Relaxed structures: Ti3MoSi3Ge

Biaxial strain was applied to Ti3MoSi3Ge in the (001) plane. Positive strain is tensile. Indices refer to the conventional cell of the ordered crystal (Pm). The atoms and the rest of the lattice relaxed, so that the only stress is the imposed one.

Ti3MoSi3Ge (Pm), -2% biaxial strain in the (001) plane, relaxed in PBEsol (GPAW):
{"group": "Pm", "cell": {"a": 4.358, "b": 3.422, "c": 7.691, "beta": 90.99}, "sites": [["Ge", "1b", 0.9348, 0.5, 0.2515], ["Mo", "1a", 0.9755, 0, 0.9875], ["Si", "1a", 0.4194, 0, 0.2498], ["Si", "1a", 0.4453, 0, 0.7515], ["Si", "1b", 0.9152, 0.5, 0.7486], ["Ti", "1a", 0.9681, 0, 0.5098], ["Ti", "1b", 0.4639, 0.5, 0.4971], ["Ti", "1b", 0.4719, 0.5, 0.0042]]}

Ti3MoSi3Ge (Pm), -1% biaxial strain in the (001) plane, relaxed in PBEsol (GPAW):
{"group": "Pm", "cell": {"a": 4.402, "b": 3.457, "c": 7.605, "beta": 91.06}, "sites": [["Ge", "1b", 0.9369, 0.5, 0.2514], ["Mo", "1a", 0.9771, 0, 0.9849], ["Si", "1a", 0.4154, 0, 0.2499], ["Si", "1a", 0.4481, 0, 0.7518], ["Si", "1b", 0.9079, 0.5, 0.7484], ["Ti", "1a", 0.9708, 0, 0.5121], ["Ti", "1b", 0.4652, 0.5, 0.4957], ["Ti", "1b", 0.4726, 0.5, 0.0058]]}

Ti3MoSi3Ge (Pm), +1% biaxial strain in the (001) plane, relaxed in PBEsol (GPAW):
{"group": "Pm", "cell": {"a": 4.491, "b": 3.527, "c": 7.463, "beta": 91.28}, "sites": [["Ge", "1b", 0.9395, 0.5, 0.2511], ["Mo", "1a", 0.9799, 0, 0.9823], ["Si", "1a", 0.4076, 0, 0.2499], ["Si", "1a", 0.4532, 0, 0.7524], ["Si", "1b", 0.9004, 0.5, 0.7481], ["Ti", "1a", 0.974, 0, 0.5144], ["Ti", "1b", 0.4658, 0.5, 0.4945], ["Ti", "1b", 0.4736, 0.5, 0.0073]]}

Ti3MoSi3Ge (Pm), +2% biaxial strain in the (001) plane, relaxed in PBEsol (GPAW):
{"group": "Pm", "cell": {"a": 4.535, "b": 3.562, "c": 7.398, "beta": 91.42}, "sites": [["Ge", "1b", 0.941, 0.5, 0.2509], ["Mo", "1a", 0.9816, 0, 0.9814], ["Si", "1a", 0.4036, 0, 0.2499], ["Si", "1a", 0.4557, 0, 0.7528], ["Si", "1b", 0.8975, 0.5, 0.7479], ["Ti", "1a", 0.9751, 0, 0.515], ["Ti", "1b", 0.4655, 0.5, 0.4941], ["Ti", "1b", 0.4741, 0.5, 0.008]]}

Ti3MoSi3Ge (Pm), +2% biaxial strain in the (001) plane, other dimensions held, relaxed in PBEsol (GPAW):
{"group": "Pm", "cell": {"a": 4.535, "b": 3.562, "c": 7.532, "beta": 91.23}, "sites": [["Ge", "1b", 0.938, 0.5, 0.2501], ["Mo", "1a", 0.9866, 0, 0.9789], ["Si", "1a", 0.3932, 0, 0.2497], ["Si", "1a", 0.4547, 0, 0.7531], ["Si", "1b", 0.892, 0.5, 0.7488], ["Ti", "1a", 0.9799, 0, 0.5173], ["Ti", "1b", 0.4708, 0.5, 0.4922], ["Ti", "1b", 0.4789, 0.5, 0.0099]]}
